Relaxed structures: FeAs2

In FeAs2, one As atom in 16 was replaced by Ge, Sn or Pb. All runs used one cell of 24 atoms, in which the atoms and the lattice relaxed.

Ge substituting for As in FeAs2 (Pnnm), 1 in 16, spin-polarized, relaxed in PBEsol (GPAW):
24
Lattice="-5.2839 -0.0027 -5.6836 5.2839 0.0027 -5.6836 5.2809 -5.921 0" pbc="T T T"
As 3.585 -5.094 -9.95
As 1.683 -0.817 -9.951
Fe 2.628 -2.956 -9.949
Fe 5.279 -5.916 -8.526
As 0.95 -3.777 -8.493
As 4.338 -2.131 -8.535
As 3.588 -5.092 -7.104
Fe 2.67 -2.949 -7.129
As 1.699 -0.825 -7.109
Ge 0.966 -3.81 -5.684
As 6.229 -3.783 -5.684
As 4.327 -2.156 -5.684
As -0.972 -2.149 -5.684
Fe 0.004 -0.009 -5.684
Fe 5.258 -0.026 -5.684
As 3.588 -5.092 -4.263
As 1.699 -0.825 -4.258
Fe 2.67 -2.949 -4.238
As 0.95 -3.777 -2.874
Fe 5.279 -5.916 -2.841
As 4.338 -2.131 -2.832
As 3.585 -5.094 -1.417
Fe 2.628 -2.956 -1.418
As 1.683 -0.817 -1.416

Sn substituting for As in FeAs2 (Pnnm), 1 in 16, spin-polarized, relaxed in PBEsol (GPAW):
24
Lattice="-5.3157 -0.0183 -5.7251 5.3157 0.0183 -5.7251 5.2951 -5.9351 0" pbc="T T T"
As 3.588 -5.119 -10.023
Fe 2.633 -2.962 -10.029
As 1.676 -0.821 -10.022
Fe 5.296 -5.934 -8.584
As 0.959 -3.792 -8.587
As 4.375 -2.125 -8.612
As 3.606 -5.099 -7.168
Fe 2.726 -2.94 -7.234
As 1.721 -0.821 -7.172
Sn 0.921 -3.818 -5.725
As 6.26 -3.795 -5.725
As 4.343 -2.192 -5.725
As -1.083 -2.066 -5.725
Fe 5.246 -0.092 -5.725
Fe 0.01 -0.012 -5.725
As 3.606 -5.099 -4.282
As 1.721 -0.821 -4.278
Fe 2.726 -2.94 -4.216
Fe 5.296 -5.934 -2.867
As 0.959 -3.792 -2.863
As 4.375 -2.125 -2.838
As 3.588 -5.119 -1.428
Fe 2.633 -2.962 -1.421
As 1.676 -0.821 -1.428

Pb substituting for As in FeAs2 (Pnnm), 1 in 16, relaxed in PBEsol (GPAW):
24
Lattice="-5.3221 -0.025 -5.7516 5.3221 0.025 -5.7516 5.294 -5.9437 0" pbc="T T T"
As 3.581 -5.137 -10.066
Fe 2.641 -2.968 -10.082
As 1.672 -0.824 -10.066
As 4.387 -2.126 -8.657
As 0.964 -3.801 -8.649
Fe 0.003 -0.001 -8.62
Fe 2.742 -2.936 -7.292
As 3.607 -5.101 -7.208
As 1.724 -0.822 -7.211
Pb 0.904 -3.835 -5.752
As 6.265 -3.8 -5.752
As 4.339 -2.205 -5.752
As -1.135 -2.014 -5.752
Fe 5.234 -0.117 -5.752
Fe 0.011 -0.009 -5.752
As 3.607 -5.101 -4.295
As 1.724 -0.822 -4.292
Fe 2.742 -2.936 -4.211
As 0.964 -3.801 -2.854
Fe 0.003 -0.001 -2.883
As 4.387 -2.126 -2.846
As 3.581 -5.137 -1.437
Fe 2.641 -2.968 -1.421
As 1.672 -0.824 -1.437
